Computed properties of C2H6P10S2 (P-1)

This crystal was built from C2H6N10O2 (P-1) by replacing O by S, then replacing N by P.

Our DFT code relaxed the cell in rVV10, with our DFT code's soft PAW datasets, plane waves to 420 eV, Gaussian smearing of 0.1 eV. A copy was also relaxed with the hybrid HSE06+D3(BJ) (our DFT code).

Computing times, on virtual CPUs of a shared AMD EPYC server
Method | k-points | One run
rVV10 (our DFT code) | 5×4×3 | 34 s on 1 CPU
r2SCAN+D3(BJ) (GPAW) | 5×4×3 | not given
rMGGAC (VASP) | 5×4×3 | not given
HISS (our DFT code) | 3×2×2 | 49 s on 1 CPU
HSE06+D3(BJ) (our DFT code) | 5×4×3 | 90 s on 2 CPUs
One run is the wall time to compute the 20-atom cell from scratch, at fixed geometry with those k-points, plus any analysis of its bands, orbitals and charges, which differs between methods.

An atom moved by 1.2 Å as the cell relaxed, so its bonds may not be those that it was built with. The cell's proportions changed by 63% as it relaxed. A machine-learned potential finds that this structure, once disturbed, distorts and gains at least 28 meV per atom. The formation energy's elemental references include diamond-cubic C, orthorhombic P and the S8 molecule. HSE06+D3(BJ) (our DFT code): In tests on layered crystals, this functional made a layer's own lattice about 1% too small, and put the layers about 3% too close. HSE06+D3(BJ) tends to make a metal's bands too wide and its moments too large, so a GGA is often nearer to measurement.

Method | Formation energy (eV/atom) | Volume per atom (Å³) | Bulk modulus (GPa) | Shear modulus (GPa)
rVV10 | 0.133 | 15.59 | 29 | 14
HSE06+D3(BJ) | 0.156 | 14.10 | n/a | n/a

It has no band gap in rVV10. It has none in HSE06+D3(BJ) either.

At 0 K, rVV10 finds it unstable, with imaginary vibration at the zone centre (down to 34i cm⁻¹). In rVV10 it is unstable against its elements.

{"space_group": "P-1 (No. 2)", "abc_angstrom": [5.972, 6.182, 9.493], "angles": [77.04, 81.18, 66.25], "sites": [["H", "2i", 0.5764, 0.0519, 0.6872], ["H", "2i", 0.1618, 0.0129, 0.5292], ["H", "2i", 0.4576, 0.3432, 0.4691], ["C", "2i", 0.8952, 0.1073, 0.0011], ["P", "2i", 0.5978, 0.1002, 0.5333], ["P", "2i", 0.3148, 0.2958, 0.1083], ["P", "2i", 0.2508, 0.669, 0.1479], ["P", "2i", 0.7192, 0.2056, 0.1633], ["P", "2i", 0.6567, 0.6153, 0.1298], ["S", "2i", 0.1209, 0.6638, 0.3621]]}